Computed properties of Ni4SnSb (P4mm)

This crystal was modelled from Ag4SnSb (Pm) by replacing Ag by Ni.

The geometry is from PBEsol (our DFT code, 420 eV cutoff) under symmetry constraints. Values from the hybrid HSE06 (our DFT code), the machine-learned potential SevenNet-l3i5 and r2SCAN (our DFT code) follow a separate relaxation.

Computing times, on virtual CPUs of a shared AMD EPYC server
Method | k-points | One run
PBEsol (our DFT code) | 9×9×5 | 28 s on 1 CPU
r2SCAN (our DFT code) | 9×9×5 | 29 s on 1 CPU
OFR2 (VASP) | 9×9×5 | not given
HSE06 (our DFT code) | 7×7×4 | 72 s on 2 CPUs
SevenNet-l3i5 | n/a | under 1 s on 1 CPU
One run is the wall time to compute the 6-atom cell from scratch, at fixed geometry with those k-points, plus any analysis of its bands, orbitals and charges, which differs between methods.

The properties listed below are for a state with no moment on Ni. HSE06 tends to make a metal's bands too wide and its moments too large, so a GGA is often nearer to measurement. The density of states is a broadened average over interpolated bands, and can be 20% or more from the value at the Fermi level itself.

data_Ni4SnSb
_symmetry_space_group_name_H-M 'P4mm'
_symmetry_Int_Tables_number 99
_cell_length_a 3.721
_cell_length_b 3.721
_cell_length_c 6.066
_cell_angle_alpha 90
_cell_angle_beta 90
_cell_angle_gamma 90
loop_
_atom_site_label
_atom_site_fract_x
_atom_site_fract_y
_atom_site_fract_z
Ni1 0 0.5 0.9988
Ni2 0.5 0.5 0.7297
Ni3 0 0 0.272
Sn1 0.5 0.5 0.3086
Sb1 0 0 0.691

Property | PBEsol | HSE06 | SevenNet-l3i5 | r2SCAN
Formation energy (eV/atom) | −0.192 | −0.154 | −0.175 | −0.103
Volume per atom (Å³) | 14.00 | 14.16 | 14.62 | 14.21
Bulk modulus (GPa) | 155 | n/a | 129 | 147
Density of states at E_F (states/eV per atom) | 0.70 | 0.43 | n/a | 0.69
Shear modulus (GPa) | 53 | n/a | 28 | 51
Debye temperature from elasticity (K) | 330 | n/a | 244 | 323
Highest phonon at Γ (cm⁻¹) | 248 | 243 | 231 | 242

It has no band gap in PBEsol, and the states at the Fermi level are mainly Ni d. It has none in HSE06 either.

At 0 K, PBEsol finds no imaginary vibration at the zone centre, though HSE06 finds it unstable against strain.